Relaxed structures: MgFeF6

Biaxial strain was applied to MgFeF6 in the (0001) plane. Positive strain is tensile. The atoms and the rest of the lattice relaxed, so that the only stress is the imposed one.

MgFeF6 (R-3), spin-polarized, relaxed in r2SCAN (doubtful: two programs disagree under PBEsol):
{"group": "R-3", "cell": {"a": 5.031, "c": 13.215}, "sites": [["F", "18f", 0.0157, 0.3954, 0.247], ["Fe", "3b", 0, 0, 0.5], ["Mg", "3a", 0, 0, 0]]}

MgFeF6 (R-3), spin-polarized, relaxed in PBEsol (doubtful: two programs disagree under PBEsol):
{"group": "R-3", "cell": {"a": 5.165, "c": 13.188}, "sites": [["F", "18f", 0.016, 0.5992, 0.2469], ["Fe", "3b", 0, 0, 0.5], ["Mg", "3a", 0, 0, 0]]}

MgFeF6 (R-3), spin-polarized, relaxed in r2SCAN+rVV10:
{"group": "R-3", "cell": {"a": 4.905, "c": 13.247}, "sites": [["F", "18f", 0.0157, 0.378, 0.2469], ["Fe", "3b", 0, 0, 0.5], ["Mg", "3a", 0, 0, 0]]}

MgFeF6 (R-3), +0.8% biaxial strain in the (0001) plane, spin-polarized, relaxed in r2SCAN (doubtful: two programs disagree under PBEsol):
{"group": "R-3", "cell": {"a": 5.07, "c": 13.167}, "sites": [["F", "18f", 0.0159, 0.4006, 0.2471], ["Fe", "3b", 0, 0, 0.5], ["Mg", "3a", 0, 0, 0]]}

MgFeF6 (R-3), +0.8% biaxial strain in the (0001) plane, spin-polarized, relaxed in PBEsol (doubtful: two programs disagree under PBEsol):
{"group": "R-3", "cell": {"a": 5.202, "c": 13.152}, "sites": [["F", "18f", 0.0162, 0.4224, 0.247], ["Fe", "3b", 0, 0, 0.5], ["Mg", "3a", 0, 0, 0]]}

MgFeF6 (R-3), +0.8% biaxial strain in the (0001) plane, spin-polarized, relaxed in r2SCAN+rVV10:
{"group": "R-3", "cell": {"a": 4.944, "c": 13.189}, "sites": [["F", "18f", 0.0159, 0.6336, 0.247], ["Fe", "3b", 0, 0, 0.5], ["Mg", "3a", 0, 0, 0]]}

MgFeF6 (R-3), +1.6% biaxial strain in the (0001) plane, spin-polarized, relaxed in r2SCAN (doubtful: two programs disagree under PBEsol):
{"group": "R-3", "cell": {"a": 5.11, "c": 13.119}, "sites": [["F", "18f", 0.016, 0.6101, 0.2472], ["Fe", "3b", 0, 0, 0.5], ["Mg", "3a", 0, 0, 0]]}

MgFeF6 (R-3), +1.6% biaxial strain in the (0001) plane, spin-polarized, relaxed in PBEsol (doubtful: two programs disagree under PBEsol):
{"group": "R-3", "cell": {"a": 5.243, "c": 13.116}, "sites": [["F", "18f", 0.0162, 0.5868, 0.2471], ["Fe", "3b", 0, 0, 0.5], ["Mg", "3a", 0, 0, 0]]}

MgFeF6 (R-3), +1.6% biaxial strain in the (0001) plane, spin-polarized, relaxed in r2SCAN+rVV10:
{"group": "R-3", "cell": {"a": 4.984, "c": 13.132}, "sites": [["F", "18f", 0.0162, 0.3868, 0.2472], ["Fe", "3b", 0, 0, 0.5], ["Mg", "3a", 0, 0, 0]]}

MgFeF6 (R-3), +2.4% biaxial strain in the (0001) plane, spin-polarized, relaxed in r2SCAN (doubtful: two programs disagree under PBEsol):
{"group": "R-3", "cell": {"a": 5.15, "c": 13.073}, "sites": [["F", "18f", 0.0162, 0.6047, 0.2474], ["Fe", "3b", 0, 0, 0.5], ["Mg", "3a", 0, 0, 0]]}

MgFeF6 (R-3), +2.4% biaxial strain in the (0001) plane, spin-polarized, relaxed in PBEsol (doubtful: two programs disagree under PBEsol):
{"group": "R-3", "cell": {"a": 5.284, "c": 13.079}, "sites": [["F", "18f", 0.0164, 0.4367, 0.2472], ["Fe", "3b", 0, 0, 0.5], ["Mg", "3a", 0, 0, 0]]}

MgFeF6 (R-3), +2.4% biaxial strain in the (0001) plane, spin-polarized, relaxed in r2SCAN+rVV10:
{"group": "R-3", "cell": {"a": 5.023, "c": 13.077}, "sites": [["F", "18f", 0.0164, 0.6249, 0.2473], ["Fe", "3b", 0, 0, 0.5], ["Mg", "3a", 0, 0, 0]]}

MgFeF6 (R-3), +2.4% biaxial strain in the (0001) plane, other dimensions held, spin-polarized, relaxed in r2SCAN (doubtful: two programs disagree under PBEsol):
{"group": "R-3", "cell": {"a": 5.15, "c": 13.216}, "sites": [["F", "18f", 0.0155, 0.601, 0.2469], ["Fe", "3b", 0, 0, 0.5], ["Mg", "3a", 0, 0, 0]]}

MgFeF6 (R-3), +2.4% biaxial strain in the (0001) plane, other dimensions held, spin-polarized, relaxed in PBEsol (doubtful: two programs disagree under PBEsol):
{"group": "R-3", "cell": {"a": 5.284, "c": 13.19}, "sites": [["F", "18f", 0.0157, 0.4401, 0.2468], ["Fe", "3b", 0, 0, 0.5], ["Mg", "3a", 0, 0, 0]]}

MgFeF6 (R-3), +2.4% biaxial strain in the (0001) plane, other dimensions held, spin-polarized, relaxed in r2SCAN+rVV10:
{"group": "R-3", "cell": {"a": 5.023, "c": 13.248}, "sites": [["F", "18f", 0.0157, 0.6214, 0.2469], ["Fe", "3b", 0, 0, 0.5], ["Mg", "3a", 0, 0, 0]]}
